Relaxed structures: Ga4AlP2As3

One point defect at a time was put into Ga4AlP2As3: P vacancy (next to 4 Ga); Ga vacancy (site 3 of 4). The perfect cell has 30 atoms. Its lattice was held, and the atoms relaxed.

Ga4AlP2As3 (P1), relaxed in r2SCAN (VASP):
30
Lattice="-1.5188 3.949 5.3673 1.5188 7.898 -5.3673 -10.2541 -1.9745 -0.0007" pbc="T T T"
Ga -4.931 5.925 -4.333
Ga -1.191 5.925 -3.271
As -5.318 3.95 -2.947
As -5.318 7.899 -2.947
Ga -7.615 3.95 -2.098
Ga -7.615 7.899 -2.098
As -1.521 3.95 -1.875
As -1.521 7.899 -1.875
Al -3.813 3.948 -1.015
Al -3.813 7.897 -1.015
P -7.947 1.975 -0.804
P -7.947 5.924 -0.804
Ga -10.174 1.973 -0.017
Ga -10.174 5.922 -0.017
Ga -10.174 9.871 -0.017
P -4.204 1.973 0.257
P -4.204 5.922 0.257
P -4.204 9.871 0.257
Ga -6.45 1.976 1.035
Ga -6.45 5.925 1.035
As -0.379 1.973 1.339
As -0.379 5.922 1.339
As -0.379 9.871 1.339
Ga -2.71 1.976 2.097
Ga -2.71 5.925 2.097
As -6.836 3.95 2.42
Ga -9.134 3.95 3.269
As -3.04 3.95 3.493
Al -5.332 3.948 4.352
P -9.466 1.975 4.563

Ga4AlP2As3 (P1), relaxed in PBEsol (VASP):
30
Lattice="-1.5164 3.946 5.3586 1.5164 7.892 -5.3586 -10.2403 -1.973 -0.0013" pbc="T T T"
Ga -4.928 5.919 -4.328
Ga -1.193 5.92 -3.267
As -5.314 3.946 -2.946
As -5.314 7.892 -2.946
Ga -7.606 3.946 -2.094
Ga -7.606 7.892 -2.094
As -1.513 3.947 -1.871
As -1.513 7.893 -1.871
Al -3.808 3.946 -1.01
Al -3.808 7.892 -1.01
P -7.934 1.973 -0.806
P -7.934 5.919 -0.806
Ga -10.153 1.972 -0.017
Ga -10.153 5.918 -0.017
Ga -10.153 9.864 -0.017
P -4.203 1.972 0.261
P -4.203 5.918 0.261
P -4.203 9.865 0.261
Ga -6.445 1.973 1.03
Ga -6.445 5.919 1.03
As -0.38 1.972 1.336
As -0.38 5.918 1.336
As -0.38 9.864 1.336
Ga -2.709 1.974 2.092
Ga -2.709 5.92 2.092
As -6.83 3.946 2.412
Ga -9.122 3.946 3.265
As -3.029 3.947 3.488
Al -5.324 3.946 4.348
P -9.45 1.973 4.553

A neutral P vacancy (next to 4 Ga) in Ga4AlP2As3 (P1), 30-atom cell, relaxed in r2SCAN (VASP):
29
Lattice="-1.5188 3.949 5.3673 1.5188 7.898 -5.3673 -10.2541 -1.9745 -0.0007" pbc="T T T"
Ga -4.924 5.897 -4.294
Ga -1.119 5.898 -3.321
As -5.215 7.914 -2.926
As -5.523 4.051 -2.809
Ga -7.518 8.204 -2.261
Ga -7.926 4.063 -1.982
As -1.562 3.958 -1.861
As -1.34 7.834 -1.806
Al -3.872 3.992 -0.984
Al -3.703 7.876 -0.96
P -7.986 1.955 -0.791
Ga -9.508 5.65 -0.245
Ga -10.204 1.929 0.014
Ga -10.203 9.746 0.005
P -4.199 1.98 0.276
P -4.355 5.962 0.29
P -4.201 9.87 0.253
Ga -6.461 2.015 1.017
Ga -6.74 6.058 1.024
As -10.559 7.669 1.215
As -10.615 3.96 1.293
As -0.396 1.882 1.359
Ga -2.751 5.958 2.071
Ga -2.732 1.926 2.157
As -6.873 3.995 2.398
Ga -9.162 3.96 3.258
As -3.038 3.959 3.478
Al -5.347 3.967 4.34
P -9.481 2.011 4.613

A neutral P vacancy (next to 4 Ga) in Ga4AlP2As3 (P1), 30-atom cell, relaxed in PBEsol (VASP):
29
Lattice="-1.5164 3.946 5.3586 1.5164 7.892 -5.3586 -10.2403 -1.973 -0.0013" pbc="T T T"
Ga -4.918 5.898 -4.282
Ga -1.117 5.898 -3.318
As -5.201 7.912 -2.915
As -5.529 4.045 -2.81
Ga -7.51 8.168 -2.22
Ga -7.924 4.061 -1.985
As -1.554 3.959 -1.853
As -1.311 7.828 -1.786
Al -3.87 3.987 -0.981
Al -3.683 7.868 -0.949
P -7.97 1.954 -0.797
Ga -9.452 5.643 -0.259
Ga -10.179 1.925 0.022
Ga -10.187 9.732 0.013
P -4.196 1.977 0.284
P -4.374 5.958 0.29
P -4.198 9.867 0.255
Ga -6.457 2.017 1.015
Ga -6.76 6.066 0.989
As -10.547 7.635 1.198
As -0.367 5.945 1.278
As -0.392 1.874 1.365
Ga -2.762 5.96 2.061
Ga -2.728 1.921 2.157
As -6.871 4.006 2.377
Ga -9.158 3.953 3.245
As -3.023 3.961 3.469
Al -5.341 3.969 4.327
P -9.468 2.016 4.611

A neutral Ga vacancy (site 3 of 4) in Ga4AlP2As3 (P1), 30-atom cell, spin-polarized, relaxed in r2SCAN (VASP):
29
Lattice="-1.5188 3.949 5.3673 1.5188 7.898 -5.3673 -10.2541 -1.9745 -0.0007" pbc="T T T"
As -9.111 3.948 -4.014
Ga -1.23 5.913 -3.327
As -5.298 4.124 -3.054
As -5.31 7.822 -2.973
Ga -7.55 3.957 -2.116
Ga -7.589 7.92 -2.07
As -1.531 3.953 -1.871
As -1.534 7.884 -1.875
Al -3.862 3.967 -1.065
Al -3.847 7.931 -0.994
P -7.936 1.967 -0.814
P -7.944 5.918 -0.8
Ga -10.17 1.971 -0.026
Ga -10.173 5.924 -0.029
Ga -10.119 9.855 -0.04
P -4.207 1.975 0.239
P -4.211 5.923 0.258
P -4.296 9.867 0.295
Ga -6.446 1.934 1.031
Ga -6.458 5.999 1.059
As -10.624 -0.015 1.347
As -10.63 3.938 1.357
Ga -2.708 1.972 2.085
Ga -2.719 5.921 2.092
As -6.834 3.947 2.424
Ga -9.122 3.905 3.313
As -3.045 3.939 3.508
Al -5.359 3.898 4.393
P -9.397 1.96 4.645

A neutral Ga vacancy (site 3 of 4) in Ga4AlP2As3 (P1), 30-atom cell, spin-polarized, relaxed in PBEsol (VASP) (doubtful):
29
Lattice="-1.5164 3.946 5.3586 1.5164 7.892 -5.3586 -10.2403 -1.973 -0.0013" pbc="T T T"
As 1.126 5.923 -4.007
Ga -1.273 5.911 -3.358
As -5.297 4.208 -3.119
As -5.3 7.64 -3.098
Ga -7.532 3.966 -2.108
Ga -7.498 7.942 -2.046
As -1.541 3.958 -1.87
As -1.552 7.875 -1.881
Al -3.893 3.972 -1.076
Al -3.902 7.925 -1.055
P -7.907 1.971 -0.808
P -7.932 5.927 -0.804
Ga -10.143 1.972 -0.033
Ga -10.161 5.922 -0.035
Ga -10.047 9.862 -0.02
P -4.219 1.979 0.247
P -4.219 5.93 0.253
P -4.4 9.839 0.288
Ga -6.454 1.898 1.078
Ga -6.461 6.012 1.067
As -10.585 0.002 1.378
As -10.609 3.933 1.369
Ga -2.7 1.978 2.076
Ga -2.722 5.912 2.087
As -6.818 3.951 2.42
Ga -9.094 3.889 3.34
As -3.012 3.936 3.532
Al -5.355 3.887 4.407
P -9.277 1.964 4.743
